Crystal record: Mg4La2NiAu (Amm2)

The starting structure is a calculated one from the Open Quantum Materials Database.

r2SCAN: meta-GGA DFT (our DFT code), gave the structure
HSE06: hybrid DFT (our DFT code), at the r2SCAN geometry
PBEsol: plane-wave DFT (our DFT code), relaxed for itself
MACE-MPA-0: machine-learned potential, relaxed for itself

Computing times, on virtual CPUs of a shared AMD EPYC server
Method | k-points | One run
r2SCAN (our DFT code) | 5×9×9 | 2 min on 1 CPU
r2SCAN (VASP) | 5×9×9 | not given
PBEsol (our DFT code) | 5×9×9 | 72 s on 1 CPU
r2SCAN (our DFT code, second run) | 5×9×9 | 83 s on 1 CPU
MS1 (VASP) | 5×9×9 | not given
HSE06 (our DFT code) | 5×9×9 | 70 s on 12 CPUs
MACE-MPA-0 | n/a | under 1 s on 1 CPU
One run is the wall time to compute the 8-atom cell from scratch, at fixed geometry with those k-points, plus any analysis of its bands, orbitals and charges, which differs between methods.

The properties listed below are for a state with no moment on Ni. HSE06 tends to make a metal's bands too wide and its moments too large, so a GGA is often nearer to measurement. The density of states is a broadened average over interpolated bands, and can be 20% or more from the value at the Fermi level itself.

The crystal is orthorhombic, Amm2 (No. 38), with a = 8.177 Å, b = 4.481 Å, c = 10.313 Å. Its sites are Mg 4c (0.187, 0, 0.2860), 4c (0.295, 0, 0.5984); Ni 2a (0, 0, 0.7277); La 2a (0, 0, 0.9915), 2b (1/2, 0, 0.8841); Au 2b (1/2, 0, 0.1726).

Formation energy (eV/atom): r2SCAN gives −0.375, PBEsol gives −0.355, MACE-MPA-0 gives −0.380
Volume per atom (Å³): r2SCAN gives 23.62, PBEsol gives 22.88, MACE-MPA-0 gives 23.79
Bulk modulus (GPa): PBEsol gives 57, MACE-MPA-0 gives 52
Density of states at E_F (states/eV per atom): r2SCAN gives 0.52, HSE06 gives 0.42, PBEsol gives 0.57
Shear modulus (GPa): PBEsol gives 26, MACE-MPA-0 gives 22
Debye temperature from elasticity (K): PBEsol gives 250, MACE-MPA-0 gives 234
Highest phonon at Γ (cm⁻¹): PBEsol gives 262, MACE-MPA-0 gives 243

It has no band gap in r2SCAN. It has none in HSE06 either.

At 0 K, PBEsol finds no imaginary vibration at the zone centre.